Relaxed structures from a DFT study of P on Mg's site in MgF2 (P42/mnm)

They can include metastable forms and reference structures, such as a clean host or a free molecule. Learned potentials proposed many of the starting structures, and made any amorphous part.

A periodic cell (F128Mg63P, charge -3), relaxed in r2SCAN:
192
Lattice="-9.2388 -9.2388 0 9.2388 -9.2388 0 0 -9.2388 12.1788" pbc="T T T"
Mg 0.025 -13.889 0.003
F -3.216 -12.448 0.006
F 1.419 -12.441 -0.001
F -5.87 -10.734 -0.001
F -1.377 -10.638 0.001
F 3.246 -10.623 0.001
Mg -4.627 -9.225 0.004
Mg 0.016 -9.247 0.001
Mg 4.796 -9.195 0.008
F -3.193 -7.841 -0.001
F 1.399 -7.846 0.006
F -1.373 -6.057 0
F -5.982 -6.009 0.005
F 3.178 -6.001 -0.001
Mg 4.667 -4.69 0
Mg -4.622 -4.642 0.002
Mg 0.004 -4.615 0.006
F 1.406 -3.221 0.01
P 8.289 -10.146 0.055
F 6.944 -8.919 0.154
Mg -2.364 -16.176 1.456
Mg 2.246 -16.247 1.52
F 0.935 -14.724 1.547
F -5.507 -13.017 1.516
F 3.713 -12.955 1.539
F -0.88 -12.909 1.508
Mg -6.829 -11.59 1.525
Mg -2.301 -11.555 1.524
Mg 2.344 -11.537 1.521
F -3.645 -10.121 1.517
F 0.926 -10.144 1.53
F 3.689 -8.364 1.538
F -0.893 -8.342 1.533
Mg -2.294 -6.94 1.531
Mg 2.334 -6.945 1.523
F -3.689 -5.553 1.536
F 0.922 -5.566 1.527
F -3.673 -14.676 1.599
Mg 6.953 -11.57 1.556
F 5.394 -10.277 1.619
F -5.472 -8.33 1.552
F -0.93 -3.831 1.57
F -7.835 -10.113 1.921
F -0.829 -17.09 1.951
Mg -0.002 -18.516 2.822
F -3.3 -17.056 3.03
F 3.238 -15.265 3.045
Mg -0.01 -13.858 3.043
Mg 4.62 -13.882 3.035
F -1.378 -10.639 3.044
F 1.451 -17.064 3.125
F -1.545 -15.033 3.129
Mg -4.607 -13.847 3.085
F -7.771 -12.553 3.059
F 6.026 -12.51 3.094
F -3.214 -12.426 3.075
F 1.4 -12.447 3.05
F -5.761 -10.821 3.127
F 3.175 -10.634 3.093
Mg -4.595 -9.261 3.051
Mg 4.599 -9.261 3.063
Mg 0.016 -9.247 3.065
F -3.193 -7.851 3.062
F 1.407 -7.847 3.056
F -1.37 -6.064 3.073
F 3.229 -6.034 3.059
Mg 0.025 -4.647 3.06
F 7.83 -10.661 3.191
Mg -2.285 -16.182 4.511
Mg -6.922 -11.542 4.538
F 0.937 -19.408 4.595
F -0.917 -17.569 4.599
F 3.738 -17.582 4.577
Mg 2.318 -16.176 4.561
F -3.74 -14.795 4.61
F 5.537 -14.787 4.566
F 0.924 -14.749 4.576
F -5.542 -12.996 4.618
F 3.707 -12.96 4.561
F 8.334 -12.986 4.586
F -0.863 -12.893 4.592
Mg 2.295 -11.564 4.591
Mg 6.929 -11.567 4.597
Mg -2.286 -11.54 4.575
F 0.908 -10.152 4.592
F 5.505 -10.171 4.594
F -3.636 -10.111 4.598
F -0.9 -8.343 4.585
F 3.696 -8.342 4.587
Mg -2.299 -6.947 4.591
Mg 2.322 -6.936 4.579
F 0.917 -5.557 4.589
Mg 0.011 -18.483 6.031
F -1.389 -19.89 6.105
Mg -4.613 -18.48 6.095
F -3.225 -17.07 6.071
F 1.412 -17.075 6.1
F 6.012 -17.067 6.106
F -6.014 -15.277 6.111
F -1.399 -15.254 6.08
F 3.229 -15.272 6.08
F 7.841 -15.253 6.095
Mg -9.23 -13.863 6.099
Mg -4.615 -13.88 6.112
Mg 0.006 -13.865 6.084
Mg 4.62 -13.869 6.069
F -7.822 -12.475 6.079
F -3.218 -12.472 6.081
F 1.408 -12.469 6.109
F 6.02 -12.467 6.109
F -5.992 -10.661 6.086
F -1.393 -10.651 6.089
F 3.234 -10.651 6.095
Mg -4.608 -9.246 6.09
Mg 0.003 -9.242 6.145
F 1.408 -7.837 6.084
F -0.868 -22.137 7.595
Mg -2.285 -20.771 7.612
Mg 2.308 -20.799 7.592
F 0.919 -19.388 7.592
F -3.642 -19.346 7.587
F -5.513 -17.582 7.613
F -0.896 -17.582 7.596
F 3.684 -17.589 7.589
Mg -6.929 -16.177 7.628
Mg -2.293 -16.184 7.584
Mg 2.32 -16.172 7.606
Mg 6.942 -16.171 7.647
F -3.695 -14.783 7.623
F 0.917 -14.792 7.597
F 5.509 -14.761 7.574
F -8.316 -14.747 7.609
F -5.525 -12.962 7.621
F -0.91 -12.986 7.601
F 3.688 -12.975 7.556
Mg -2.31 -11.566 7.602
Mg 2.305 -11.529 7.643
F -3.723 -10.16 7.601
F 0.932 -10.149 7.591
F -0.923 -8.323 7.584
F 7.724 -15.056 9.048
F -1.391 -10.669 9.015
Mg 0.002 -23.084 9.139
F 1.406 -21.678 9.131
F -3.227 -21.641 9.103
F -1.376 -19.876 9.142
F 3.201 -19.884 9.097
Mg -4.595 -18.497 9.133
Mg 0.017 -18.482 9.115
Mg 4.598 -18.478 9.123
F -3.192 -17.089 9.115
F 1.4 -17.076 9.125
F -7.825 -17.039 9.08
F 5.892 -16.997 9.113
F -6 -15.265 9.139
F -1.373 -15.294 9.112
F 3.23 -15.266 9.124
Mg -4.612 -13.875 9.15
Mg 0.023 -13.878 9.127
Mg 4.605 -13.813 9.088
F -3.214 -12.489 9.117
F 1.466 -12.548 9.12
F 3.453 -10.8 9.067
Mg -0.014 -9.255 9.334
F 8.28 -17.188 10.265
F 1.339 -10.128 10.275
F 0.932 -23.962 10.632
F 3.709 -22.196 10.646
F 0.927 -19.38 10.649
F 5.458 -19.435 10.581
F -5.474 -17.57 10.629
F -0.891 -17.579 10.649
F 3.653 -17.625 10.641
Mg -2.293 -16.179 10.648
Mg 6.854 -16.08 10.649
F -3.692 -14.795 10.647
F 5.58 -14.595 10.556
F -0.916 -13.042 10.624
F -0.884 -22.15 10.666
Mg -2.305 -20.794 10.663
Mg 2.346 -20.771 10.663
F -3.646 -19.357 10.665
Mg -6.976 -16.23 10.672
Mg 2.329 -16.184 10.66
F 0.92 -14.801 10.658
F 3.712 -13.004 10.67
Mg 2.389 -11.578 10.662
Mg -2.26 -11.532 10.658
F 5.507 -16.512 12.105
F -1.468 -24.408 12.164
F -7.767 -17.009 12.174
F -3.248 -12.53 12.175

A periodic cell (F128Mg63P, charge -2, atomic moments summing to 0.5 μB), relaxed in r2SCAN:
192
Lattice="-9.2388 -9.2388 0 9.2388 -9.2388 0 0 -9.2388 12.1788" pbc="T T T"
F 1.463 -17.01 0.004
F -1.46 -15.186 0.005
F 5.97 -12.486 0.006
F -5.98 -10.682 0.015
F 3.198 -10.627 -0.001
Mg 4.618 -9.237 0
F -1.387 -6.008 0.002
F 3.22 -6.034 0.002
Mg 4.583 -4.593 0.001
F 1.823 -3.619 0.047
Mg 2.257 -16.213 1.501
Mg -2.331 -16.135 1.527
F -3.739 -14.773 1.511
F 0.904 -14.739 1.543
F -0.894 -12.916 1.513
F 3.697 -12.941 1.526
Mg -6.876 -11.602 1.536
Mg -2.316 -11.55 1.517
Mg 2.302 -11.548 1.524
Mg 6.899 -11.533 1.538
F -3.689 -10.137 1.512
F 0.902 -10.146 1.519
F -5.503 -8.322 1.546
F -0.913 -8.325 1.521
F 3.676 -8.325 1.513
Mg -2.307 -6.915 1.515
Mg 2.293 -6.917 1.518
F 0.856 -5.582 1.536
F -3.713 -5.529 1.525
F -5.414 -12.921 1.589
F 5.45 -10.158 1.557
F -0.944 -3.752 1.562
F -1.021 -17.405 1.864
F -8.152 -10.263 1.853
Mg 0.007 -18.484 3.008
F 3.21 -15.258 3.034
Mg 4.6 -13.869 3.034
Mg -0.015 -13.847 3.042
F -1.4 -10.631 3.038
Mg -4.612 -9.245 3.042
Mg -0.006 -9.235 3.043
F -3.212 -7.842 3.042
F 1.397 -7.846 3.044
F 3.213 -6.016 3.047
F 1.412 -17.064 3.09
F -3.333 -17.007 3.077
F -1.487 -15.135 3.085
Mg -4.589 -13.874 3.073
F -7.768 -12.576 3.075
F -3.185 -12.467 3.063
F 5.989 -12.467 3.061
F 1.389 -12.447 3.052
F -5.902 -10.712 3.097
F 7.81 -10.657 3.116
F 3.189 -10.628 3.056
Mg 4.587 -9.219 3.053
F -1.411 -6.028 3.059
Mg -0.005 -4.635 3.051
Mg -2.305 -16.179 4.549
Mg -6.928 -11.551 4.548
F 0.919 -19.398 4.611
F -0.914 -17.561 4.608
F 3.718 -17.566 4.568
Mg 2.304 -16.169 4.557
F -3.712 -14.77 4.604
F 0.9 -14.76 4.566
F 5.514 -14.773 4.558
F -5.514 -12.959 4.591
F 3.694 -12.951 4.556
F 8.318 -12.959 4.571
F -0.892 -12.916 4.58
Mg 6.914 -11.552 4.578
Mg -2.304 -11.54 4.568
Mg 2.297 -11.549 4.582
F -3.68 -10.129 4.577
F 0.901 -10.147 4.56
F 5.502 -10.15 4.568
F -0.913 -8.326 4.559
F 3.674 -8.338 4.584
Mg -2.319 -6.931 4.572
Mg 2.302 -6.923 4.563
F 0.888 -5.554 4.579
F -1.406 -19.878 6.091
Mg -0.002 -18.479 6.077
F -3.236 -17.076 6.077
F 1.398 -17.074 6.093
F 6.004 -17.068 6.086
F -1.413 -15.255 6.089
F 3.207 -15.261 6.075
F -6.019 -15.249 6.079
F 7.821 -15.245 6.085
Mg -4.618 -13.852 6.101
Mg -0.007 -13.861 6.083
Mg 4.604 -13.86 6.072
Mg 9.231 -13.853 6.085
F -7.833 -12.464 6.079
F -3.221 -12.451 6.09
F 1.398 -12.469 6.096
F 6.006 -12.459 6.093
F 3.221 -10.652 6.093
F -6.009 -10.647 6.09
F -1.403 -10.635 6.076
Mg -4.622 -9.237 6.083
Mg 0.001 -9.23 6.09
Mg 4.609 -9.244 6.091
F 1.402 -7.828 6.073
F 0.903 -10.161 7.549
F -0.932 -8.327 7.548
F -0.883 -22.134 7.585
Mg -2.306 -20.776 7.607
Mg 2.299 -20.786 7.598
F -3.669 -19.358 7.59
F 0.903 -19.385 7.612
F -5.518 -17.566 7.603
F -0.917 -17.577 7.604
F 3.677 -17.576 7.591
Mg -2.327 -16.187 7.597
Mg 2.304 -16.162 7.604
Mg 6.928 -16.168 7.627
Mg -6.919 -16.148 7.597
F -3.723 -14.778 7.613
F 0.893 -14.787 7.593
F 5.499 -14.775 7.57
F -8.333 -14.743 7.596
F -5.549 -12.955 7.61
F -0.923 -12.96 7.596
F 3.688 -12.979 7.579
Mg -2.305 -11.534 7.601
Mg 2.296 -11.546 7.645
F -3.717 -10.136 7.607
F -7.826 -17.018 9.037
Mg -0.017 -23.081 9.123
F -3.198 -21.699 9.112
F 1.392 -21.682 9.125
F -1.4 -19.868 9.137
F 3.197 -19.864 9.12
Mg -4.619 -18.495 9.132
Mg -0.008 -18.471 9.129
Mg 4.595 -18.455 9.122
F -3.218 -17.085 9.133
F 1.395 -17.079 9.128
F 5.912 -17.006 9.105
F -6.025 -15.252 9.137
F -1.402 -15.297 9.097
F 3.207 -15.257 9.127
F 7.699 -15.06 9.061
Mg -4.645 -13.873 9.135
Mg -0.019 -13.884 9.116
Mg 4.628 -13.858 9.104
F -3.273 -12.458 9.083
F 1.42 -12.54 9.137
F 3.403 -10.773 9.062
F -1.409 -10.672 9.108
Mg 0.017 -9.209 9.171
F 8.289 -17.244 10.225
F 1.286 -10.092 10.218
F 0.902 -23.973 10.624
F 3.707 -22.169 10.647
F 5.457 -19.408 10.623
F -5.503 -17.562 10.627
Mg 6.906 -16.102 10.639
F -3.705 -14.757 10.643
F 0.867 -14.798 10.64
F -1.052 -13.088 10.58
F 3.785 -12.927 10.606
Mg -2.389 -11.595 10.63
F -0.894 -22.149 10.662
Mg -2.318 -20.788 10.656
Mg 2.302 -20.785 10.652
F -3.687 -19.374 10.67
F 0.904 -19.381 10.652
F -0.912 -17.561 10.654
F 3.678 -17.567 10.659
Mg -7.004 -16.235 10.656
Mg -2.307 -16.151 10.656
Mg 2.295 -16.152 10.657
F 5.488 -14.758 10.663
Mg 2.329 -11.576 10.675
F 0.14 -11.43 11.932
P -0.894 -10.103 12.14
F 3.227 -24.477 12.167
Mg 0.005 -23.122 12.173
Mg 4.594 -23.115 12.176
F -3.211 -21.701 12.175
F 1.396 -21.692 12.176
F -1.4 -19.869 12.177
Mg -4.658 -18.464 12.175
Mg -0.009 -18.473 12.176
F -3.22 -17.07 12.175
F 1.39 -17.083 12.173
F 6.018 -17.084 12.164
Mg 0.027 -13.772 12.17

A periodic cell (F128Mg63P, atomic moments summing to 0.6 μB), relaxed in r2SCAN:
192
Lattice="-9.2388 -9.2388 0 9.2388 -9.2388 0 0 -9.2388 12.1788" pbc="T T T"
P -0.006 -18.475 0.007
F 1.408 -17.061 0.002
F -3.223 -12.456 0.002
F 1.406 -12.47 -0.001
F -6.045 -10.627 0.017
F -1.4 -10.638 0
F 3.23 -10.646 -0.001
F 7.822 -10.65 0.004
Mg -4.628 -9.237 0.009
Mg 0 -9.24 0
F -3.23 -7.832 0.001
F 1.4 -7.841 0
F -1.407 -6.008 0.001
Mg -4.62 -4.62 0
Mg -0.002 -4.611 0.011
Mg 4.618 -4.619 -0.001
F -3.211 -3.213 0.001
F 1.387 -3.194 0.014
Mg -2.309 -16.169 1.508
F -3.701 -14.779 1.517
F 0.913 -14.779 1.515
F -5.508 -12.973 1.518
F -0.909 -12.962 1.514
F 3.713 -12.953 1.522
Mg -2.307 -11.554 1.519
Mg 2.313 -11.552 1.518
F 0.912 -10.154 1.512
F 5.538 -10.154 1.515
F -3.699 -10.145 1.515
F -5.538 -8.336 1.54
F -0.913 -8.328 1.512
F 3.725 -8.332 1.516
Mg -2.311 -6.927 1.521
Mg 2.318 -6.934 1.518
F -3.713 -5.527 1.521
F 0.909 -5.541 1.516
F -0.903 -3.7 1.542
F -0.867 -17.61 1.613
Mg 2.329 -16.157 1.559
Mg -6.886 -11.595 1.575
Mg 6.917 -11.569 1.562
F -8.19 -10.299 1.979
F -3.199 -17.091 3.034
F -1.389 -15.277 3.035
Mg 0.003 -13.865 3.041
Mg 4.62 -13.86 3.049
F -3.214 -12.467 3.039
F 1.404 -12.466 3.038
F -1.395 -10.645 3.034
F 3.227 -10.643 3.037
Mg 0 -9.239 3.023
Mg 4.628 -9.245 3.043
F -3.225 -7.835 3.038
F 1.405 -7.846 3.032
F -1.403 -6.015 3.039
F 3.228 -6.028 3.041
F 1.391 -17.052 3.074
F 3.226 -15.253 3.064
Mg -4.61 -13.869 3.053
F -7.753 -12.582 3.102
F 6.014 -12.468 3.065
F -5.901 -10.724 3.1
F 7.809 -10.628 3.076
Mg -4.604 -9.254 3.055
Mg 0.014 -4.636 3.056
Mg 0.031 -18.51 3.171
F 0.913 -10.154 4.534
F -0.912 -8.324 4.532
F -0.907 -17.569 4.62
F 3.701 -17.578 4.565
Mg -2.303 -16.175 4.572
Mg 2.31 -16.168 4.588
F -3.697 -14.782 4.567
F 0.911 -14.765 4.569
F 5.525 -14.763 4.566
F -5.504 -12.974 4.588
F -0.91 -12.958 4.559
F 3.707 -12.944 4.562
F 8.341 -12.939 4.566
Mg -6.908 -11.571 4.585
Mg -2.307 -11.556 4.559
Mg 6.928 -11.551 4.588
Mg 2.311 -11.55 4.561
F 5.524 -10.154 4.572
F -3.676 -10.134 4.582
F 3.719 -8.33 4.559
Mg -2.314 -6.925 4.56
Mg 2.316 -6.936 4.558
F 0.894 -5.566 4.582
F 0.927 -19.411 4.685
Mg 0 -9.24 6.032
F -1.413 -19.863 6.107
Mg 0 -18.477 6.146
F -3.218 -17.081 6.094
F 1.389 -17.068 6.108
F 5.999 -17.062 6.072
F -6.013 -15.263 6.081
F -1.399 -15.258 6.095
F 3.213 -15.251 6.096
F 7.821 -15.234 6.071
Mg -4.609 -13.87 6.095
Mg 0 -13.859 6.089
Mg 4.609 -13.848 6.084
F -7.82 -12.484 6.107
F -3.213 -12.467 6.082
F 1.399 -12.46 6.082
F 6.014 -12.454 6.097
F -5.998 -10.656 6.106
F -1.39 -10.65 6.071
F 3.218 -10.637 6.083
Mg -4.62 -9.239 6.089
Mg 4.62 -9.239 6.089
F 1.414 -7.854 6.071
Mg 0 -4.62 6.089
F -0.926 -8.307 7.494
F -0.893 -22.15 7.595
Mg -2.315 -20.781 7.62
Mg 2.314 -20.792 7.618
F -3.718 -19.387 7.619
F 0.912 -19.393 7.647
F -5.523 -17.563 7.605
F -0.913 -17.563 7.644
F 3.676 -17.582 7.597
Mg -6.928 -16.166 7.59
Mg -2.312 -16.168 7.617
Mg 2.307 -16.162 7.62
Mg 6.909 -16.147 7.594
F -8.341 -14.778 7.612
F -3.707 -14.774 7.616
F 0.908 -14.761 7.618
F 5.503 -14.744 7.59
F -5.525 -12.955 7.612
F -0.912 -12.952 7.609
F 3.697 -12.936 7.61
Mg -2.311 -11.549 7.591
Mg 2.304 -11.543 7.606
F -3.703 -10.14 7.613
F 0.907 -10.15 7.556
Mg -0.026 -9.211 9.009
Mg -0.015 -23.081 9.122
F -3.228 -21.689 9.137
F 1.403 -21.702 9.14
F -1.405 -19.872 9.146
F 3.225 -19.882 9.141
Mg -4.629 -18.473 9.135
Mg 4.604 -18.464 9.123
F -7.807 -17.089 9.101
F -3.227 -17.074 9.142
F 1.394 -17.073 9.144
F 5.902 -16.995 9.079
F -1.405 -15.251 9.141
F 3.213 -15.251 9.139
F -6.015 -15.25 9.115
F 7.75 -15.131 9.075
Mg -4.62 -13.858 9.13
Mg -0.003 -13.852 9.137
Mg 4.609 -13.848 9.125
F -3.226 -12.464 9.115
F 1.391 -12.445 9.14
F -1.395 -10.663 9.105
F 3.202 -10.629 9.141
Mg 0 -18.478 9.155
F 8.196 -17.411 10.195
F 0.901 -24.017 10.636
F 5.537 -19.382 10.639
Mg -6.92 -16.15 10.618
Mg 6.886 -16.12 10.601
Mg -2.33 -11.559 10.62
F 0.872 -10.115 10.553
F -0.91 -22.176 10.663
F 3.713 -22.19 10.658
Mg -2.318 -20.783 10.66
Mg 2.311 -20.791 10.657
F -3.724 -19.385 10.662
F 0.912 -19.39 10.666
F -5.54 -17.564 10.664
F -0.913 -17.563 10.666
F 3.699 -17.572 10.663
Mg -2.313 -16.165 10.66
Mg 2.306 -16.164 10.659
F -3.713 -14.765 10.656
F 0.908 -14.756 10.665
F 5.506 -14.744 10.661
F -0.913 -12.937 10.664
F 3.699 -12.937 10.66
Mg 2.305 -11.545 10.669
F -1.387 -24.524 12.165
Mg 0.002 -23.106 12.167
Mg 4.627 -18.481 12.169
F 6.047 -17.091 12.161
F -6.028 -15.266 12.178
F 3.222 -15.261 12.177

A periodic cell (F128Mg63P, charge +2, atomic moments summing to 0.8 μB), relaxed in r2SCAN:
192
Lattice="-9.2388 -9.2388 0 9.2388 -9.2388 0 0 -9.2388 12.1788" pbc="T T T"
F 1.214 -17.241 0.012
F -1.397 -15.292 0.007
Mg -4.675 -13.803 0.006
Mg 0.003 -13.843 0.008
F -3.237 -12.45 0.007
F 1.415 -12.48 0.006
F 3.241 -10.653 0.007
F -6.08 -10.599 0.006
F -1.398 -10.649 0.007
F 7.994 -10.451 0.007
P -9.223 -9.253 0.009
Mg -4.617 -9.237 0.006
Mg 0.001 -9.24 0.007
Mg 4.601 -9.239 0.007
F -3.246 -7.82 0.007
F 1.407 -7.837 0.008
F 6.051 -7.839 0.007
F -6.069 -6.077 0.007
F -1.418 -5.99 0.007
F 3.21 -6 0.007
Mg -4.616 -4.621 0.006
Mg -0.002 -4.617 0.006
F -3.163 -3.167 0.007
F 1.359 -3.154 0.005
F -0.782 -17.695 1.196
Mg -2.429 -16.048 1.519
F 0.904 -14.822 1.504
F -3.763 -14.713 1.514
F -0.925 -12.982 1.528
F 3.722 -12.962 1.524
F -5.548 -12.93 1.537
Mg -6.909 -11.567 1.541
Mg 2.313 -11.552 1.524
Mg -2.315 -11.543 1.524
F 0.919 -10.156 1.514
F -3.735 -10.148 1.526
F 5.582 -10.139 1.503
F -5.582 -8.336 1.52
F -0.914 -8.324 1.514
F 3.739 -8.313 1.527
Mg -2.309 -6.927 1.526
Mg 2.303 -6.921 1.524
F -3.719 -5.518 1.527
F 0.91 -5.5 1.526
F -0.904 -3.653 1.52
Mg 2.369 -16.114 1.614
Mg 6.874 -11.604 1.614
F -8.352 -10.124 1.617
F -3.144 -17.116 2.996
F 1.357 -17.082 3.035
F -1.359 -15.337 2.996
Mg 0.005 -13.868 3.049
F -3.23 -12.455 3.038
F 1.414 -12.486 3.031
F 3.248 -10.653 3.031
F -1.398 -10.643 3.034
F 7.843 -10.596 3.036
Mg 0.002 -9.239 3.019
Mg 4.627 -9.243 3.049
F -3.24 -7.827 3.039
F 1.404 -7.837 3.034
F -1.411 -5.997 3.04
F 3.219 -6.007 3.037
F 3.224 -15.253 3.106
Mg 4.622 -13.861 3.076
Mg -4.641 -13.834 3.065
F 6.013 -12.462 3.105
F -7.855 -12.426 3.059
F -6.049 -10.622 3.06
Mg -4.62 -9.24 3.058
Mg 0.002 -4.616 3.057
Mg 0.06 -18.538 3.227
F -3.695 -14.78 4.54
F 0.921 -10.158 4.525
F -0.913 -8.324 4.532
F -0.9 -17.583 4.608
F 3.689 -17.575 4.573
Mg -2.303 -16.176 4.583
Mg 2.305 -16.17 4.619
F 0.899 -14.791 4.566
F 5.536 -14.774 4.583
F -5.524 -12.951 4.582
F -0.921 -12.97 4.555
F 3.716 -12.956 4.583
F 8.336 -12.928 4.573
Mg -6.908 -11.569 4.61
Mg 2.319 -11.558 4.555
Mg -2.309 -11.549 4.552
Mg 6.931 -11.545 4.619
F -3.714 -10.148 4.572
F 5.553 -10.137 4.565
F 3.732 -8.318 4.555
Mg -2.309 -6.929 4.564
Mg 2.313 -6.927 4.551
F 0.911 -5.523 4.571
F 0.935 -19.414 4.676
Mg 0.004 -9.24 6.012
Mg 0 -23.099 6.1
F 1.406 -21.711 6.12
F -1.393 -19.876 6.122
F 3.234 -19.882 6.12
Mg -4.617 -18.477 6.093
Mg 4.621 -18.475 6.1
F -3.214 -17.081 6.097
F 1.395 -17.084 6.122
F -6.011 -15.263 6.074
F -1.396 -15.265 6.096
F 3.224 -15.264 6.119
Mg -4.604 -13.87 6.09
Mg -0.002 -13.859 6.093
Mg 4.632 -13.872 6.103
F -3.212 -12.462 6.074
F 1.405 -12.473 6.072
F 6.025 -12.466 6.118
F -1.393 -10.634 6.071
F 3.235 -10.645 6.071
F -3.213 -7.842 6.098
F 1.4 -7.845 6.07
F -1.396 -6.025 6.097
Mg 0.001 -18.48 6.18
F 0.938 -10.173 7.514
F -0.92 -22.212 7.638
Mg -2.31 -20.792 7.641
Mg 2.319 -20.796 7.637
F -3.713 -19.39 7.621
F -5.548 -17.575 7.619
F 3.731 -17.556 7.638
Mg -6.931 -16.169 7.573
Mg -2.308 -16.168 7.629
Mg 2.31 -16.166 7.641
Mg 6.938 -16.175 7.61
F -8.339 -14.792 7.626
F -3.701 -14.772 7.61
F 0.909 -14.763 7.621
F -5.521 -12.953 7.609
F 3.714 -12.953 7.611
F -0.904 -12.927 7.619
Mg 2.332 -11.57 7.582
Mg -2.307 -11.541 7.574
F -3.688 -10.135 7.627
F -0.895 -8.339 7.586
F 0.92 -19.397 7.666
F -0.914 -17.565 7.661
F 5.543 -14.782 7.651
Mg 0.065 -9.3 8.966
Mg 0.007 -23.108 9.145
Mg -4.619 -18.481 9.134
Mg 4.627 -18.481 9.144
F -6.012 -15.251 9.086
Mg -4.614 -13.858 9.116
Mg 0 -13.855 9.134
Mg 4.596 -13.837 9.127
F -3.223 -12.46 9.088
F 1.384 -12.429 9.13
F 3.193 -10.624 9.131
F -3.23 -21.698 9.155
F 1.415 -21.726 9.161
F -1.398 -19.884 9.159
F 3.247 -19.89 9.161
Mg 0.001 -18.48 9.174
F -7.877 -17.082 9.156
F -3.24 -17.066 9.153
F 1.403 -17.077 9.159
F 6.095 -17.116 9.196
F 7.88 -15.337 9.197
F -1.411 -15.236 9.154
F 3.216 -15.247 9.155
F -1.394 -10.594 9.157
Mg -6.868 -16.113 10.577
Mg -2.364 -11.6 10.58
Mg 2.329 -11.566 10.648
F 0.892 -10.126 10.568
F 0.904 -24.063 10.691
F -0.923 -22.221 10.666
F 3.723 -22.2 10.668
Mg -2.314 -20.784 10.669
Mg 2.314 -20.791 10.668
F -3.734 -19.388 10.667
F 0.919 -19.395 10.679
F 5.582 -19.377 10.69
F -5.582 -17.575 10.671
F -0.915 -17.563 10.679
F 3.739 -17.552 10.666
Mg -2.31 -16.167 10.667
Mg 2.302 -16.161 10.669
Mg 6.811 -16.05 10.674
F -3.719 -14.757 10.665
F 0.909 -14.74 10.666
F 5.476 -14.714 10.678
F -0.904 -12.892 10.672
F 3.691 -12.93 10.655
F 8.458 -17.692 11
